ScTiCu4SiAl (P4/mmm)

ScTiCu4SiAl was built from ScTiCu4GaAl (P4/mmm) by replacing Ga by Si.

We optimised the atoms and lattice with plane-wave r2SCAN in our DFT code, keeping the symmetry. For comparison we relaxed it with PBEsol (our DFT code) and the machine-learned potential PET-OMAD-S.

Computing times, on virtual CPUs of a shared AMD EPYC server
Method | k-points | One run
r2SCAN (our DFT code) | 9×9×6 | 52 s on 1 CPU
PBEsol (our DFT code) | 9×9×6 | 30 s on 1 CPU
rMS-RPBEl (VASP) | 9×9×6 | not given
LAK (VASP) | 9×9×6 | not given
HSE06 (our DFT code) | 7×7×5 | 44 s on 4 CPUs
HISS (our DFT code) | 7×7×5 | 49 s on 4 CPUs
PET-OMAD-S | n/a | under 1 s on 1 CPU
PBEsol+DMFT (w2dynamics) | 10×10×8 | not given
One run is the wall time to compute the 8-atom cell from scratch, at fixed geometry with those k-points, plus any analysis of its bands, orbitals and charges, which differs between methods. DMFT's k-points and times are for primitive cells, which can have fewer atoms, and one run covers its bands and all the iterations of its loop.

The density of states is a broadened average over interpolated bands, and can be 20% or more from the value at the Fermi level itself.

The crystal is tetragonal (P4/mmm). Its primitive cell in JSON:
{"lattice_angstrom": [[4.2172, 0.0, 0.0], [0.0, 4.2172, 0.0], [0.0, 0.0, 6.1114]], "species": ["Al", "Sc", "Ti", "Cu", "Cu", "Cu", "Cu", "Si"], "fractional": [[0.0, 0.0, 0.5], [0.0, 0.0, 0.0], [0.5, 0.5, 0.5], [0.0, 0.5, 0.2547], [0.0, 0.5, 0.7453], [0.5, 0.0, 0.2547], [0.5, 0.0, 0.7453], [0.5, 0.5, 0.0]]}

Property | Method and value
Formation energy (eV/atom) | r2SCAN gives −0.337, PBEsol gives −0.350, PET-OMAD-S gives −0.346
Volume per atom (Å³) | r2SCAN gives 13.59, PBEsol gives 13.41, PET-OMAD-S gives 13.40
Bulk modulus (GPa) | PBEsol gives 141, PET-OMAD-S gives 126
Density of states at E_F (states/eV per atom) | r2SCAN gives 0.33, PBEsol gives 0.35
Shear modulus (GPa) | PBEsol gives 52, PET-OMAD-S gives 36
Debye temperature from elasticity (K) | PBEsol gives 405, PET-OMAD-S gives 342

It has no band gap in r2SCAN. It has none in HSE06 or HISS either. Dynamical mean-field theory (PBEsol+DMFT in w2dynamics; U = 3.7 eV and J = 0.57 eV on Ti d) describes the paramagnet at 600 K. Such results depend on U and J. The paramagnet is a Fermi liquid. It has a mass enhancement of 1.1 and no large unscreened d moment.

At 0 K, PBEsol finds an imaginary vibration in a supercell of 144 atoms, which may only come from too few k-points, though PBEsol in the program VASP finds no imaginary vibration at the zone centre.